Relaxed structures: Sr4O3F2

Films of Sr4O3F2 were cut with (001) or (110) faces. Each has the bulk's composition, and bare surfaces. Indices refer to the conventional cell of the ordered crystal (C2/m). The in-plane lattice was held at the bulk's, and all atoms relaxed.

Sr4O3F2 (C2/m), relaxed in PBEsol+D3 (SIESTA):
{"group": "C2/m", "cell": {"a": 12.112, "b": 3.586, "c": 9.209, "beta": 124.23}, "sites": [["F", "4i", 0.1356, 0.5, 0.3807], ["O", "2a", 0, 0, 0], ["O", "4i", 0.1996, 0, 0.8158], ["Sr", "4i", 0.0906, 0.5, 0.8908], ["Sr", "4i", 0.2328, 0, 0.2957]]}

The (001) surface of Sr4O3F2 (C2/m), 15.3 Å film, relaxed in r2SCAN (VASP):
18
Lattice="3.6323 0 0 -1.8161 6.1381 0 0 0 26.4272" pbc="T T F"
F 1.816 4.955 6.517
Sr 1.816 0.269 7.17
O 0 1.742 7.964
Sr 1.816 3.467 8.49
O 0 5.183 9.375
Sr 0 0.729 10.234
O 1.816 2.455 10.774
Sr 0 3.869 11.627
F 1.816 5.475 12.3
F 0 3.915 14.127
Sr 1.816 5.521 14.8
O 1.816 0.796 15.653
Sr 0 2.523 16.194
O 1.816 4.207 17.053
Sr 0 5.923 17.937
O 0 1.509 18.463
Sr 1.816 2.983 19.257
F 0 4.435 19.91

The (001) surface of Sr4O3F2 (C2/m), 15.3 Å film, relaxed in PBEsol (Quantum ESPRESSO):
18
Lattice="3.6004 0 0 -1.8002 6.0871 0 0 0 26.4272" pbc="T T F"
F 1.8 4.925 6.578
Sr 1.8 0.269 7.233
O 0 1.731 8.019
Sr 1.8 3.442 8.53
O 0 5.15 9.409
Sr 0 0.735 10.262
O 1.8 2.451 10.788
Sr 0 3.85 11.634
F 1.8 5.44 12.311
F 0 3.872 14.116
Sr 1.8 5.462 14.793
O 1.8 0.774 15.639
Sr 0 2.49 16.165
O 1.8 4.162 17.018
Sr 0 5.87 17.897
O 0 1.493 18.408
Sr 1.8 2.956 19.195
F 0 4.387 19.849

The (001) surface of Sr4O3F2 (C2/m), 15.3 Å film, relaxed in PBEsol+D3 (SIESTA):
18
Lattice="3.5854 0 0 -1.7927 6.0553 0 0 0 26.4272" pbc="T T F"
F 1.793 4.852 6.552
Sr 1.793 0.239 7.224
O 0 1.701 8.013
Sr 1.793 3.405 8.537
O 0 5.095 9.409
Sr 0 0.704 10.259
O 1.793 2.408 10.8
Sr 0 3.808 11.643
F 1.793 5.415 12.316
F 0 3.848 14.111
Sr 1.793 5.456 14.784
O 1.793 0.8 15.627
Sr 0 2.504 16.169
O 1.793 4.168 17.018
Sr 0 5.859 17.89
O 0 1.507 18.414
Sr 1.793 2.969 19.203
F 0 4.412 19.875

The (110) surface of Sr4O3F2 (C2/m), 10.2 Å film, relaxed in r2SCAN (VASP):
27
Lattice="6.4012 0.0173 0 -1.4164 7.8174 0 0 0 22.5568" pbc="T T F"
F 4.501 4.959 6.416
Sr 0.985 1.391 6.662
Sr 4.114 2.876 7.274
O 0.515 7.355 7.262
O 5.444 0.987 7.873
Sr 5.088 6.376 8.31
O 2.191 2.403 8.52
Sr 3.2 0.072 9.164
F 5.096 3.937 9.163
F 3.132 5.947 9.946
Sr 0.043 1.949 9.994
O -0.365 7.576 10.503
Sr 3.045 3.531 10.608
O 4.345 1.316 11.278
Sr 4.23 6.919 11.949
O 1.238 2.856 12.054
Sr 2.247 0.666 12.563
F 4.142 4.503 12.611
Sr 5.491 2.561 13.392
F 2.178 6.513 13.394
O 0.098 0.212 14.037
Sr 2.186 4.075 14.247
O 3.246 1.646 14.683
O 0.358 3.078 15.294
Sr 3.161 7.574 15.283
Sr 1.305 1.224 15.895
F 2.773 5.491 16.141

The (110) surface of Sr4O3F2 (C2/m), 10.2 Å film, relaxed in PBEsol (Quantum ESPRESSO):
27
Lattice="6.3477 0 0 -1.4255 7.7628 0 0 0 22.5568" pbc="T T F"
F 4.414 4.914 6.466
Sr 0.984 1.379 6.708
Sr 4.089 2.842 7.312
O 0.471 7.301 7.313
O 5.41 0.966 7.899
Sr 5.002 6.321 8.33
O 2.186 2.364 8.544
Sr 3.155 0.06 9.19
F 5.053 3.895 9.177
Sr 0.039 1.931 10.004
F 3.073 5.893 9.963
O -0.395 7.532 10.514
Sr 3.023 3.488 10.615
O 4.306 1.295 11.278
Sr 4.163 6.864 11.942
O 1.233 2.821 12.043
Sr 2.224 0.659 12.553
F 4.113 4.46 12.593
Sr 5.456 2.53 13.367
F 2.132 6.458 13.38
O 0.078 0.226 14.012
Sr 2.184 4.031 14.227
O 3.201 1.624 14.658
O 0.367 3.051 15.244
Sr 3.096 7.511 15.245
Sr 1.279 1.211 15.849
F 2.772 5.438 16.091

The (110) surface of Sr4O3F2 (C2/m), 10.2 Å film, relaxed in PBEsol+D3 (SIESTA):
27
Lattice="6.3152 0.0289 0 -1.3829 7.7475 0 0 0 22.5568" pbc="T T F"
F 4.491 4.952 6.446
Sr 0.962 1.471 6.723
Sr 4.062 2.919 7.347
O 0.531 7.368 7.267
O 5.367 1.02 7.918
Sr 5.053 6.375 8.319
O 2.154 2.436 8.578
Sr 3.166 0.117 9.166
F 5.055 3.956 9.214
F 3.079 5.907 9.929
Sr 0.04 1.949 10.028
O -0.34 7.514 10.485
Sr 3.003 3.524 10.649
O 4.289 1.313 11.278
Sr 4.193 6.849 11.908
O 1.221 2.831 12.072
Sr 2.224 0.648 12.529
F 4.117 4.467 12.628
F 2.14 6.417 13.343
Sr 5.413 2.509 13.391
O 0.11 0.161 13.979
Sr 2.143 3.998 14.238
O 3.212 1.607 14.638
Sr 3.134 7.455 15.21
O 0.35 2.977 15.289
Sr 1.302 1.126 15.834
F 2.705 5.421 16.111
